Tetragonal GdFe9Ga4B from first principles

The starting structure is that of LaFe9Ga4C (I4/mcm), with La replaced by Gd, and C replaced by B.

VASP relaxed the atoms and the lattice in PBE+U, with PBE PAW potentials (B, Fe_pv, Ga_d, Gd), a 520 eV cutoff, Gaussian smearing of 0.1 eV, U = 6 eV on Gd f and 4×4×4 k-points along the computed cell's own vectors. The spins are collinear and spin–orbit coupling is left out, so no moment has an orbital part. An atom's moment is the part within a sphere round it, so the atoms' moments needn't add up to the cell's. In a test, such moments on V to Ni lay typically 0.2 to 0.4 μB from measured ordered moments. In a test, a search of spin orders like the one below ended with antiparallel spins for three in four known antiferromagnets, and with parallel ones for seven in eight ferromagnets.

Computing times, on virtual CPUs of a shared Intel Xeon server
Method | k-points | Work | Runs | Total CPU time
PBE+U (VASP) | 4×4×4 | 1 cell of 30 atoms, relaxed | 3 | 11 h
A total includes any relaxation, mostly from another method's geometry, and further runs for band edges, spin states, other properties or references, whose cells and meshes can differ.

The PBE+U formation energy is against the pure elements, each relaxed by the same method, and has no fitted corrections. In a test on known compounds, such values lay typically 0.05 eV per atom from measured enthalpies, and over 0.18 in one case of ten. It doesn't show whether the crystal is stable against other compounds.

Net spin moment of the 30-atom cell: PBE+U gives 18.48 μB
Formation energy: PBE+U gives −0.189 eV/atom
Volume: PBE+U gives 13.55 Å³ per atom

In PBE+U the state given has antiparallel spins that don't cancel, and no gap or one of under 0.1 eV. Its spins started with sizes of 3 μB on Fe and 7 μB on Gd. The crystal was first relaxed from a start with the spin of Gd opposed to those of the 3d metals, and one other pattern of signs was then tried at that geometry. The first state is the one given. The other had parallel spins, with a net moment of 46.92 μB for this cell, and lay 17 meV per atom of Fe or Gd above it. An order that wasn't tried may lie lower. The relaxation kept the symmetry of the atoms and their starting spins. Any distortions of under 0.02 Å were then averaged out.

The crystal is tetragonal (I4/mcm). Its 30-atom cell in POSCAR format:
GdFe9Ga4B
1.0
-4.2019 4.2019 5.7562
4.2019 -4.2019 5.7562
4.2019 4.2019 -5.7562
B Fe Ga Gd
2 18 8 2
Direct
0.5 0.5 0
0 0 0
0.718 0.5653 0.2833
0.282 0.4347 0.7167
0.5653 0.282 0.8473
0.218 0.9347 0.1527
0.4347 0.718 0.1527
0.782 0.0653 0.8473
0.0653 0.218 0.2833
0.9347 0.782 0.7167
0.7823 0.2823 0.7152
0.2177 0.7177 0.2848
0.5671 0.0671 0.2848
0.2823 0.5671 0.5
0.9329 0.2177 0.5
0.4329 0.9329 0.7152
0.7177 0.4329 0.5
0.0671 0.7823 0.5
0 0.5 0.5
0.5 0 0.5
0.3078 0.8078 0.8689
0.6922 0.1922 0.1311
0.9389 0.4389 0.1311
0.8078 0.9389 0.5
0.5611 0.6922 0.5
0.0611 0.5611 0.8689
0.1922 0.0611 0.5
0.4389 0.3078 0.5
0.75 0.75 0
0.25 0.25 0

Spin moments in μB, in the same order of atoms:
PBE+U: −0.16 −0.16 1.73 1.73 1.73 1.73 1.73 1.73 1.73 1.73 2.20 2.20 2.20 2.20 2.20 2.20 2.20 2.20 1.80 1.80 −0.09 −0.09 −0.09 −0.09 −0.09 −0.09 −0.09 −0.09 −7.02 −7.02